Relaxed structures: AuIn4

Films of AuIn4 with (110) faces were cut to different thicknesses. Each has the bulk's composition, and bare surfaces. The in-plane lattice was held at the bulk's, and all atoms relaxed.

The (110) surface of AuIn4 (Ccce), 5.7 Å film, relaxed in PBE (Quantum ESPRESSO):
10
Lattice="6.5311 0 0 0 6.9656 0 0 0 18.0742" pbc="T T F"
In 4.712 4.385 7.367
In 1.747 5.564 7.356
In 2.871 1.676 7.511
In 5.9 0.563 7.9
Au 0.468 3.086 8.295
Au 2.797 4.117 9.779
In 3.897 6.641 10.174
In 0.395 5.528 10.564
In 1.519 1.64 10.718
In 5.084 2.819 10.708

The (110) surface of AuIn4 (Ccce), 8.6 Å film, relaxed in PBE (Quantum ESPRESSO):
15
Lattice="6.5311 0 0 0 6.9656 0 0 0 20.9258" pbc="T T F"
In 5.324 0.315 6.731
In 2.22 0.581 7.565
In 2.204 4.399 7.617
Au 0.158 2.481 7.893
In 5.351 4.876 8.637
In 4.327 1.941 9.444
In 1.037 6.266 10.284
Au 3.147 4.34 10.463
In 1.037 2.414 10.642
In 4.327 6.739 11.482
In 5.351 3.804 12.289
Au 0.158 6.199 13.033
In 2.204 4.281 13.309
In 2.22 1.133 13.361
In 5.324 1.399 14.195

The (110) surface of AuIn4 (Ccce), 11.4 Å film, relaxed in PBE (Quantum ESPRESSO):
20
Lattice="6.5311 0 0 0 6.9656 0 0 0 23.7773" pbc="T T F"
In 5.13 0.526 6.619
In 2.063 0.649 7.572
Au 0.07 2.627 7.826
In 2.126 4.53 7.791
In 5.289 5.07 8.561
In 4.32 1.949 9.397
In 1.103 2.351 10.528
Au 3.225 4.339 10.544
In 1.057 6.19 10.519
In 4.481 6.766 11.52
In 5.315 3.39 12.258
In 2.162 0.839 13.25
Au 0.04 5.817 13.233
In 2.209 3.966 13.258
In 5.477 1.241 14.38
In 4.508 5.086 15.217
Au 3.195 0.564 15.951
In 1.14 5.626 15.986
In 1.202 2.541 16.206
In 4.667 2.664 17.158
